Relaxed structures: Sc3Cu4Ge4

In Sc3Cu4Ge4, one Sc atom in 9 (6-fold site) was replaced by Mn or Zr. All runs used one cell of 33 atoms, in which the atoms and the lattice relaxed.

Sc3Cu4Ge4 (C2/m), relaxed in r2SCAN:
{"group": "C2/m", "cell": {"a": 7.641, "b": 13.281, "c": 4.006, "beta": 121.6}, "sites": [["Cu", "8j", 0.1936, 0.1721, 0.6933], ["Ge", "4g", 0, 0.2168, 0], ["Ge", "4i", 0.1933, 0.5, 0.1934], ["Sc", "2a", 0, 0, 0], ["Sc", "4h", 0, 0.3728, 0.5]]}

Sc3Cu4Ge4 (C2/m), relaxed in PBEsol:
{"group": "C2/m", "cell": {"a": 7.589, "b": 13.189, "c": 3.978, "beta": 121.59}, "sites": [["Cu", "8j", 0.1937, 0.1721, 0.6934], ["Ge", "4g", 0, 0.2171, 0], ["Ge", "4i", 0.1942, 0.5, 0.1943], ["Sc", "2a", 0, 0, 0], ["Sc", "4h", 0, 0.3734, 0.5]]}

Sc3Cu4Ge4 (C2/m), relaxed in HSE06:
{"group": "C2/m", "cell": {"a": 7.673, "b": 13.347, "c": 4.017, "beta": 121.57}, "sites": [["Cu", "8j", 0.1941, 0.172, 0.694], ["Ge", "4g", 0, 0.2166, 0], ["Ge", "4i", 0.1923, 0.5, 0.1924], ["Sc", "2a", 0, 0, 0], ["Sc", "4h", 0, 0.3726, 0.5]]}

Mn substituting for Sc (6-fold site) in Sc3Cu4Ge4 (C2/m), 1 in 9, spin-polarized, relaxed in r2SCAN:
{"group": "C2/m", "cell": {"a": 7.633, "b": 13.221, "c": 10.326, "beta": 97.34}, "sites": [["Cu", "8j", 0.039, 0.1731, 0.2322], ["Cu", "8j", 0.1282, 0.3289, 0.4346], ["Cu", "8j", 0.1998, 0.326, 0.8965], ["Ge", "4g", 0, 0.2123, 0], ["Ge", "4i", 0.0364, 0, 0.734], ["Ge", "4i", 0.1306, 0.5, 0.9359], ["Ge", "4i", 0.2065, 0.5, 0.3962], ["Ge", "8j", 0.167, 0.2832, 0.6652], ["Mn", "2a", 0, 0, 0], ["Sc", "4h", 0, 0.1269, 0.5], ["Sc", "4i", 0.1656, 0.5, 0.6663], ["Sc", "8j", 0.1689, 0.3725, 0.165]]}

Mn substituting for Sc (6-fold site) in Sc3Cu4Ge4 (C2/m), 1 in 9, spin-polarized, relaxed in PBEsol:
{"group": "C2/m", "cell": {"a": 7.569, "b": 13.114, "c": 10.243, "beta": 97.14}, "sites": [["Cu", "8j", 0.0396, 0.1734, 0.2328], ["Cu", "8j", 0.1282, 0.3291, 0.4344], ["Cu", "8j", 0.1981, 0.3248, 0.8966], ["Ge", "4g", 0, 0.2089, 0], ["Ge", "4i", 0.0347, 0, 0.7376], ["Ge", "4i", 0.1342, 0.5, 0.9363], ["Ge", "4i", 0.2068, 0.5, 0.3955], ["Ge", "8j", 0.1669, 0.283, 0.665], ["Mn", "2a", 0, 0, 0], ["Sc", "4h", 0, 0.1261, 0.5], ["Sc", "4i", 0.1653, 0.5, 0.666], ["Sc", "8j", 0.1684, 0.3729, 0.1646]]}

Mn substituting for Sc (6-fold site) in Sc3Cu4Ge4 (C2/m), 1 in 9, spin-polarized, relaxed in HSE06:
{"group": "C2/m", "cell": {"a": 7.675, "b": 13.308, "c": 10.372, "beta": 97.56}, "sites": [["Cu", "8j", 0.0383, 0.1726, 0.232], ["Cu", "8j", 0.1286, 0.3287, 0.4346], ["Cu", "8j", 0.2009, 0.327, 0.8966], ["Ge", "4g", 0, 0.2147, 0], ["Ge", "4i", 0.0382, 0, 0.7313], ["Ge", "4i", 0.128, 0.5, 0.9358], ["Ge", "4i", 0.2065, 0.5, 0.3967], ["Ge", "8j", 0.167, 0.2834, 0.6654], ["Mn", "2a", 0, 0, 0], ["Sc", "4h", 0, 0.1274, 0.5], ["Sc", "4i", 0.166, 0.5, 0.6668], ["Sc", "8j", 0.1688, 0.3724, 0.1656]]}

Zr substituting for Sc (6-fold site) in Sc3Cu4Ge4 (C2/m), 1 in 9, relaxed in r2SCAN:
{"group": "C2/m", "cell": {"a": 7.641, "b": 13.261, "c": 10.322, "beta": 97.44}, "sites": [["Cu", "8j", 0.0375, 0.1716, 0.2309], ["Cu", "8j", 0.1296, 0.3277, 0.436], ["Cu", "8j", 0.2056, 0.3281, 0.8986], ["Ge", "4g", 0, 0.2173, 0], ["Ge", "4i", 0.0375, 0, 0.7308], ["Ge", "4i", 0.129, 0.5, 0.935], ["Ge", "4i", 0.204, 0.5, 0.3979], ["Ge", "8j", 0.1661, 0.2832, 0.6672], ["Sc", "4h", 0, 0.1273, 0.5], ["Sc", "4i", 0.1683, 0.5, 0.668], ["Sc", "8j", 0.1656, 0.3729, 0.1677], ["Zr", "2a", 0, 0, 0]]}

Zr substituting for Sc (6-fold site) in Sc3Cu4Ge4 (C2/m), 1 in 9, relaxed in PBEsol:
{"group": "C2/m", "cell": {"a": 7.586, "b": 13.175, "c": 10.249, "beta": 97.43}, "sites": [["Cu", "8j", 0.0375, 0.1715, 0.2309], ["Cu", "8j", 0.1296, 0.3277, 0.436], ["Cu", "8j", 0.2056, 0.3282, 0.8987], ["Ge", "4g", 0, 0.2176, 0], ["Ge", "4i", 0.0372, 0, 0.7309], ["Ge", "4i", 0.1293, 0.5, 0.9348], ["Ge", "4i", 0.2032, 0.5, 0.3983], ["Ge", "8j", 0.1661, 0.283, 0.6673], ["Sc", "4h", 0, 0.1268, 0.5], ["Sc", "4i", 0.1685, 0.5, 0.668], ["Sc", "8j", 0.1657, 0.3734, 0.1676], ["Zr", "2a", 0, 0, 0]]}

Zr substituting for Sc (6-fold site) in Sc3Cu4Ge4 (C2/m), 1 in 9, relaxed in HSE06:
{"group": "C2/m", "cell": {"a": 7.667, "b": 13.32, "c": 10.355, "beta": 97.47}, "sites": [["Cu", "8j", 0.0372, 0.1716, 0.2311], ["Cu", "8j", 0.13, 0.3278, 0.4359], ["Cu", "8j", 0.2052, 0.328, 0.8989], ["Ge", "4g", 0, 0.2167, 0], ["Ge", "4i", 0.0379, 0, 0.731], ["Ge", "4i", 0.129, 0.5, 0.9355], ["Ge", "4i", 0.2048, 0.5, 0.3974], ["Ge", "8j", 0.1661, 0.2835, 0.6673], ["Sc", "4h", 0, 0.1275, 0.5], ["Sc", "4i", 0.1684, 0.5, 0.6681], ["Sc", "8j", 0.1654, 0.3727, 0.1678], ["Zr", "2a", 0, 0, 0]]}
